Crystal record: Co2Zn2SnSi (Amm2)

This crystal was derived from CoZnSn (Amm2) by making a 1 + 1 superlattice of Sn and Ge (100) planes (on the ordered crystal's own axes), then replacing Ge by Si.

VASP relaxed the cell in r2SCAN, with PBE PAW potentials (Si, Co, Zn, Sn_d), a 500 eV cutoff, Gaussian smearing of 0.1 eV. A copy was also relaxed with PBEsol (VASP) and the machine-learned potential MACE-MPA-0.

Computing times, on virtual CPUs of a shared Intel Xeon server
Method | k-points | One run
r2SCAN (VASP) | 8×8×8 | not given
PBEsol (VASP) | 8×8×8 | not given
r2SCAN-L (VASP) | 8×8×8 | not given
MACE-MPA-0 | n/a | under 1 s on 1 CPU
PBEsol+DMFT (w2dynamics) | 8×8×8 | 4.6 min on 8 CPUs
One run is the wall time to compute the 6-atom cell from scratch, at fixed geometry with those k-points, plus any analysis of its bands, orbitals and charges, which differs between methods. DMFT's k-points and times are for primitive cells, which can have fewer atoms, and one run covers its bands and all the iterations of its loop.

The properties listed below are for a state with no moment on Co. The density of states is a broadened average over interpolated bands, and can be 20% or more from the value at the Fermi level itself.

Formation energy (eV/atom): r2SCAN gives −0.011, PBEsol gives −0.136, MACE-MPA-0 gives −0.104
Volume per atom (Å³): r2SCAN gives 15.12, PBEsol gives 14.95, MACE-MPA-0 gives 15.42
Bulk modulus (GPa): MACE-MPA-0 gives 120
Density of states at E_F (states/eV per atom): r2SCAN gives 0.59, PBEsol gives 0.63

It has no band gap in r2SCAN, and the states at the Fermi level are mainly Co d. Dynamical mean-field theory (PBEsol+DMFT in w2dynamics; U = 7.3 eV and J = 0.88 eV on Co d) describes the paramagnet at 600 K. Such results depend on U and J. The paramagnet is a Fermi liquid. It has a mass enhancement of 1.3 and no large unscreened d moment.

At 0 K, MACE-MPA-0 finds no imaginary vibration in a supercell of 48 atoms.

data_Co2Zn2SnSi
_symmetry_space_group_name_H-M 'Amm2'
_symmetry_Int_Tables_number 38
_cell_length_a 4.286
_cell_length_b 5.339
_cell_length_c 7.929
_cell_angle_alpha 90
_cell_angle_beta 90
_cell_angle_gamma 90
loop_
_atom_site_label
_atom_site_fract_x
_atom_site_fract_y
_atom_site_fract_z
Co1 0 0.2476 0.0025
Zn1 0 0 0.7548
Zn2 0.5 0 0.02
Si1 0 0 0.2422
Sn1 0.5 0 0.4823